Relaxed structures: MgAg

Biaxial strain was applied to MgAg in the (001) plane. Positive strain is tensile. The atoms and the rest of the lattice relaxed, so that the only stress is the imposed one.

MgAg (Pm-3m), +1.5% biaxial strain in the (001) plane, relaxed in PBEsol (our DFT code) (doubtful: the k-mesh, or the interpolation on it, may be too coarse):
{"group": "P4/mmm", "cell": {"a": 3.333, "c": 3.217}, "sites": [["Ag", "1a", 0, 0, 0], ["Mg", "1d", 0.5, 0.5, 0.5]]}

MgAg (Pm-3m), +1.5% biaxial strain in the (001) plane, relaxed in PBE+D3(BJ) (VASP) (doubtful: the k-mesh, or the interpolation on it, may be too coarse):
{"group": "P4/mmm", "cell": {"a": 3.317, "c": 3.202}, "sites": [["Ag", "1a", 0, 0, 0], ["Mg", "1d", 0.5, 0.5, 0.5]]}

MgAg (Pm-3m), +1.5% biaxial strain in the (001) plane, relaxed in r2SCAN (our DFT code) (doubtful: the k-mesh, or the interpolation on it, may be too coarse):
{"group": "P4/mmm", "cell": {"a": 3.354, "c": 3.24}, "sites": [["Ag", "1a", 0, 0, 0], ["Mg", "1d", 0.5, 0.5, 0.5]]}

MgAg (Pm-3m), +1.5% biaxial strain in the (001) plane, relaxed in LDA (SIESTA) (doubtful: the k-mesh, or the interpolation on it, may be too coarse):
{"group": "P4/mmm", "cell": {"a": 3.29, "c": 3.179}, "sites": [["Ag", "1a", 0, 0, 0], ["Mg", "1d", 0.5, 0.5, 0.5]]}

MgAg (Pm-3m), +3% biaxial strain in the (001) plane, relaxed in PBEsol (our DFT code) (doubtful: the k-mesh, or the interpolation on it, may be too coarse):
{"group": "P4/mmm", "cell": {"a": 3.383, "c": 3.178}, "sites": [["Ag", "1a", 0, 0, 0], ["Mg", "1d", 0.5, 0.5, 0.5]]}

MgAg (Pm-3m), +3% biaxial strain in the (001) plane, relaxed in PBE+D3(BJ) (VASP) (doubtful: the k-mesh, or the interpolation on it, may be too coarse):
{"group": "P4/mmm", "cell": {"a": 3.366, "c": 3.166}, "sites": [["Ag", "1a", 0, 0, 0], ["Mg", "1d", 0.5, 0.5, 0.5]]}

MgAg (Pm-3m), +3% biaxial strain in the (001) plane, relaxed in r2SCAN (our DFT code) (doubtful: the k-mesh, or the interpolation on it, may be too coarse):
{"group": "P4/mmm", "cell": {"a": 3.404, "c": 3.202}, "sites": [["Ag", "1a", 0, 0, 0], ["Mg", "1d", 0.5, 0.5, 0.5]]}

MgAg (Pm-3m), +3% biaxial strain in the (001) plane, relaxed in LDA (SIESTA) (doubtful: the k-mesh, or the interpolation on it, may be too coarse):
{"group": "P4/mmm", "cell": {"a": 3.338, "c": 3.138}, "sites": [["Ag", "1a", 0, 0, 0], ["Mg", "1d", 0.5, 0.5, 0.5]]}

MgAg (Pm-3m), +4.5% biaxial strain in the (001) plane, relaxed in PBEsol (our DFT code) (doubtful: the k-mesh, or the interpolation on it, may be too coarse):
{"group": "P4/mmm", "cell": {"a": 3.432, "c": 3.122}, "sites": [["Ag", "1a", 0, 0, 0], ["Mg", "1d", 0.5, 0.5, 0.5]]}

MgAg (Pm-3m), +4.5% biaxial strain in the (001) plane, relaxed in PBE+D3(BJ) (VASP) (doubtful: the k-mesh, or the interpolation on it, may be too coarse):
{"group": "P4/mmm", "cell": {"a": 3.416, "c": 3.113}, "sites": [["Ag", "1a", 0, 0, 0], ["Mg", "1d", 0.5, 0.5, 0.5]]}

MgAg (Pm-3m), +4.5% biaxial strain in the (001) plane, relaxed in r2SCAN (our DFT code) (doubtful: the k-mesh, or the interpolation on it, may be too coarse):
{"group": "P4/mmm", "cell": {"a": 3.453, "c": 3.149}, "sites": [["Ag", "1a", 0, 0, 0], ["Mg", "1d", 0.5, 0.5, 0.5]]}

MgAg (Pm-3m), +4.5% biaxial strain in the (001) plane, relaxed in LDA (SIESTA) (doubtful: the k-mesh, or the interpolation on it, may be too coarse):
{"group": "P4/mmm", "cell": {"a": 3.387, "c": 3.085}, "sites": [["Ag", "1a", 0, 0, 0], ["Mg", "1d", 0.5, 0.5, 0.5]]}

MgAg (Pm-3m), +4.5% biaxial strain in the (001) plane, other dimensions held, relaxed in PBEsol (our DFT code):
{"group": "P4/mmm", "cell": {"a": 3.432, "c": 3.284}, "sites": [["Ag", "1a", 0, 0, 0], ["Mg", "1d", 0.5, 0.5, 0.5]]}

MgAg (Pm-3m), +4.5% biaxial strain in the (001) plane, other dimensions held, relaxed in PBE+D3(BJ) (VASP):
{"group": "P4/mmm", "cell": {"a": 3.416, "c": 3.268}, "sites": [["Ag", "1a", 0, 0, 0], ["Mg", "1d", 0.5, 0.5, 0.5]]}

MgAg (Pm-3m), +4.5% biaxial strain in the (001) plane, other dimensions held, relaxed in r2SCAN (our DFT code):
{"group": "P4/mmm", "cell": {"a": 3.453, "c": 3.305}, "sites": [["Ag", "1a", 0, 0, 0], ["Mg", "1d", 0.5, 0.5, 0.5]]}

MgAg (Pm-3m), +4.5% biaxial strain in the (001) plane, other dimensions held, relaxed in LDA (SIESTA):
{"group": "P4/mmm", "cell": {"a": 3.387, "c": 3.241}, "sites": [["Ag", "1a", 0, 0, 0], ["Mg", "1d", 0.5, 0.5, 0.5]]}
